Relaxed structures: TiWCN

In TiWCN, one Ti atom in 9 (site 3 of 3) was replaced by V or Nb. All runs used one cell of 36 atoms, in which the atoms and the lattice relaxed.

TiWCN (P3), relaxed in r2SCAN:
{"group": "P3", "cell": {"a": 5.133, "c": 5.684}, "sites": [["C", "3d", 0.3923, 0.39, 0.9967], ["N", "3d", 0.3845, 0.3812, 0.502], ["Ti", "1b", "1/3", "2/3", 0.247], ["Ti", "1b", "1/3", "2/3", 0.7482], ["Ti", "1c", "2/3", "1/3", 0.2505], ["W", "1a", 0, 0, 0.0023], ["W", "1a", 0, 0, 0.4985], ["W", "1c", "2/3", "1/3", 0.7572]]}

TiWCN (P3), relaxed in PBEsol:
{"group": "P3", "cell": {"a": 5.096, "c": 5.658}, "sites": [["C", "3d", 0.3948, 0.0014, 0.0028], ["N", "3d", 0.3867, 0.0028, 0.4983], ["Ti", "1b", "1/3", "2/3", 0.2527], ["Ti", "1b", "1/3", "2/3", 0.7517], ["Ti", "1c", "2/3", "1/3", 0.749], ["W", "1a", 0, 0, 0.5012], ["W", "1a", 0, 0, 0.998], ["W", "1c", "2/3", "1/3", 0.2442]]}

TiWCN (P3), relaxed in r2SCAN+rVV10:
{"group": "P3", "cell": {"a": 5.121, "c": 5.675}, "sites": [["C", "3d", 0.3928, 0.3907, 0.9969], ["N", "3d", 0.3852, 0.3821, 0.5018], ["Ti", "1b", "1/3", "2/3", 0.2473], ["Ti", "1b", "1/3", "2/3", 0.7481], ["Ti", "1c", "2/3", "1/3", 0.2506], ["W", "1a", 0, 0, 0.0022], ["W", "1a", 0, 0, 0.4985], ["W", "1c", "2/3", "1/3", 0.757]]}

TiWCN (P3), relaxed in HSE06:
{"group": "P3", "cell": {"a": 5.101, "c": 5.667}, "sites": [["C", "3d", 0.3934, 0.0018, 0.0029], ["N", "3d", 0.3854, 0.003, 0.4982], ["Ti", "1b", "1/3", "2/3", 0.2513], ["Ti", "1b", "1/3", "2/3", 0.7531], ["Ti", "1c", "2/3", "1/3", 0.7499], ["W", "1a", 0, 0, 0.5014], ["W", "1a", 0, 0, 0.9976], ["W", "1c", "2/3", "1/3", 0.2435]]}

V substituting for Ti (site 3 of 3) in TiWCN (P3), 1 in 9, relaxed in r2SCAN:
{"group": "R3", "cell": {"a": 8.881, "c": 16.971}, "sites": [["C", "9b", 0.0715, 0.8699, 0.9987], ["C", "9b", 0.0729, 0.8707, 0.3326], ["C", "9b", 0.0732, 0.8739, 0.6678], ["N", "9b", 0.0775, 0.8755, 0.8323], ["N", "9b", 0.0777, 0.874, 0.501], ["N", "9b", 0.0778, 0.8735, 0.1673], ["Ti", "3a", 0, 0, 0.0832], ["Ti", "3a", 0, 0, 0.4168], ["Ti", "9b", 0, 0.6677, 0.583], ["Ti", "9b", 0.0012, 0.6668, 0.416], ["V", "3a", 0, 0, 0.748], ["W", "3a", 0, 0, 0.2522], ["W", "3a", 0, 0, 0.5863], ["W", "3a", 0, 0, 0.9179], ["W", "9b", 0.0003, 0.3334, 0.4997], ["W", "9b", 0.001, 0.3336, 0.0003]]}

V substituting for Ti (site 3 of 3) in TiWCN (P3), 1 in 9, relaxed in PBEsol:
{"group": "R3", "cell": {"a": 8.819, "c": 16.89}, "sites": [["C", "9b", 0.0696, 0.8686, 0.3322], ["C", "9b", 0.0709, 0.8693, 0.666], ["C", "9b", 0.0712, 0.8725, 0.0012], ["N", "9b", 0.076, 0.8746, 0.1655], ["N", "9b", 0.0762, 0.8725, 0.5005], ["N", "9b", 0.0762, 0.873, 0.8342], ["Ti", "3a", 0, 0, 0.4167], ["Ti", "3a", 0, 0, 0.7503], ["Ti", "9b", 0.0003, 0.6678, 0.9161], ["Ti", "9b", 0.001, 0.6669, 0.7498], ["V", "3a", 0, 0, 0.0819], ["W", "3a", 0, 0, 0.2509], ["W", "3a", 0, 0, 0.5851], ["W", "3a", 0, 0, 0.9191], ["W", "9b", 0, 0.3336, 0.4996], ["W", "9b", 0.001, 0.3336, 0.3336]]}

V substituting for Ti (site 3 of 3) in TiWCN (P3), 1 in 9, relaxed in r2SCAN+rVV10:
{"group": "R3", "cell": {"a": 8.861, "c": 16.943}, "sites": [["C", "9b", 0.0711, 0.8696, 0.3321], ["C", "9b", 0.0724, 0.8704, 0.6659], ["C", "9b", 0.0728, 0.8736, 0.0011], ["N", "9b", 0.077, 0.8752, 0.1656], ["N", "9b", 0.0773, 0.8732, 0.5005], ["N", "9b", 0.0773, 0.8737, 0.8343], ["Ti", "3a", 0, 0, 0.4166], ["Ti", "3a", 0, 0, 0.7502], ["Ti", "9b", 0.0001, 0.6677, 0.9163], ["Ti", "9b", 0.0011, 0.6668, 0.7495], ["V", "3a", 0, 0, 0.0815], ["W", "3a", 0, 0, 0.2511], ["W", "3a", 0, 0, 0.5855], ["W", "3a", 0, 0, 0.9195], ["W", "9b", 0.0003, 0.3334, 0.833], ["W", "9b", 0.001, 0.3336, 0.3336]]}

V substituting for Ti (site 3 of 3) in TiWCN (P3), 1 in 9, relaxed in HSE06:
{"group": "R3", "cell": {"a": 8.825, "c": 16.911}, "sites": [["C", "9b", 0.0706, 0.8692, 0.3322], ["C", "9b", 0.0721, 0.8701, 0.666], ["C", "9b", 0.0724, 0.8735, 0.0013], ["N", "9b", 0.0768, 0.8749, 0.1655], ["N", "9b", 0.077, 0.8733, 0.8343], ["N", "9b", 0.0772, 0.8731, 0.5005], ["Ti", "3a", 0, 0, 0.4164], ["Ti", "3a", 0, 0, 0.75], ["Ti", "9b", 0.0011, 0.6668, 0.7494], ["Ti", "9b", 0.0012, 0.6667, 0.5832], ["V", "3a", 0, 0, 0.081], ["W", "3a", 0, 0, 0.2509], ["W", "3a", 0, 0, 0.5852], ["W", "3a", 0, 0, 0.9194], ["W", "9b", 0.0005, 0.3335, 0.833], ["W", "9b", 0.0011, 0.3337, 0.3336]]}

Nb substituting for Ti (site 3 of 3) in TiWCN (P3), 1 in 9, relaxed in r2SCAN:
{"group": "R3", "cell": {"a": 8.912, "c": 17.081}, "sites": [["C", "9b", 0.0723, 0.8707, 0.3322], ["C", "9b", 0.0727, 0.8707, 0.9994], ["C", "9b", 0.0751, 0.8712, 0.6646], ["N", "9b", 0.0778, 0.8741, 0.5004], ["N", "9b", 0.0782, 0.8739, 0.1673], ["N", "9b", 0.0792, 0.8733, 0.8349], ["Nb", "3a", 0, 0, 0.7494], ["Ti", "3a", 0, 0, 0.0838], ["Ti", "3a", 0, 0, 0.4163], ["Ti", "9b", 0, 0.667, 0.2496], ["Ti", "9b", 0.0014, 0.6673, 0.0824], ["W", "3a", 0, 0, 0.2522], ["W", "3a", 0, 0, 0.5844], ["W", "3a", 0, 0, 0.9206], ["W", "9b", 0.0013, 0.334, 0.1665], ["W", "9b", 0.0017, 0.3345, 0.0003]]}

Nb substituting for Ti (site 3 of 3) in TiWCN (P3), 1 in 9, relaxed in PBEsol:
{"group": "R3", "cell": {"a": 8.85, "c": 16.999}, "sites": [["C", "9b", 0.0703, 0.8692, 0.3324], ["C", "9b", 0.0707, 0.8693, 0.9996], ["C", "9b", 0.0735, 0.8698, 0.6647], ["N", "9b", 0.0763, 0.873, 0.5003], ["N", "9b", 0.0765, 0.8728, 0.1673], ["N", "9b", 0.0778, 0.8724, 0.8349], ["Nb", "3a", 0, 0, 0.7495], ["Ti", "3a", 0, 0, 0.084], ["Ti", "3a", 0, 0, 0.4165], ["Ti", "9b", 0, 0.667, 0.2493], ["Ti", "9b", 0.0012, 0.6674, 0.0829], ["W", "3a", 0, 0, 0.2517], ["W", "3a", 0, 0, 0.584], ["W", "3a", 0, 0, 0.9201], ["W", "9b", 0.0015, 0.3339, 0.1666], ["W", "9b", 0.002, 0.3347, 0.0003]]}

Nb substituting for Ti (site 3 of 3) in TiWCN (P3), 1 in 9, relaxed in r2SCAN+rVV10:
{"group": "R3", "cell": {"a": 8.891, "c": 17.053}, "sites": [["C", "9b", 0.0719, 0.8704, 0.3323], ["C", "9b", 0.0723, 0.8704, 0.9995], ["C", "9b", 0.0748, 0.8709, 0.6646], ["N", "9b", 0.0774, 0.8737, 0.5003], ["N", "9b", 0.0776, 0.8736, 0.1673], ["N", "9b", 0.0788, 0.873, 0.8349], ["Nb", "3a", 0, 0, 0.7494], ["Ti", "3a", 0, 0, 0.0839], ["Ti", "3a", 0, 0, 0.4163], ["Ti", "9b", 0, 0.667, 0.2496], ["Ti", "9b", 0.0013, 0.6673, 0.0826], ["W", "3a", 0, 0, 0.2521], ["W", "3a", 0, 0, 0.5844], ["W", "3a", 0, 0, 0.9205], ["W", "9b", 0.0014, 0.3339, 0.1665], ["W", "9b", 0.0018, 0.3346, 0.0003]]}

Nb substituting for Ti (site 3 of 3) in TiWCN (P3), 1 in 9, relaxed in HSE06:
{"group": "R3", "cell": {"a": 8.857, "c": 17.022}, "sites": [["C", "9b", 0.0716, 0.8701, 0.3323], ["C", "9b", 0.0719, 0.8701, 0.9996], ["C", "9b", 0.0743, 0.8704, 0.6646], ["N", "9b", 0.0771, 0.8735, 0.5003], ["N", "9b", 0.0776, 0.8735, 0.1673], ["N", "9b", 0.0785, 0.8728, 0.8349], ["Nb", "3a", 0, 0, 0.7494], ["Ti", "3a", 0, 0, 0.0837], ["Ti", "3a", 0, 0, 0.4162], ["Ti", "9b", 0, 0.6671, 0.2498], ["Ti", "9b", 0.0013, 0.6672, 0.0824], ["W", "3a", 0, 0, 0.2518], ["W", "3a", 0, 0, 0.5843], ["W", "3a", 0, 0, 0.9203], ["W", "9b", 0.0014, 0.334, 0.1665], ["W", "9b", 0.0016, 0.3344, 0.0004]]}
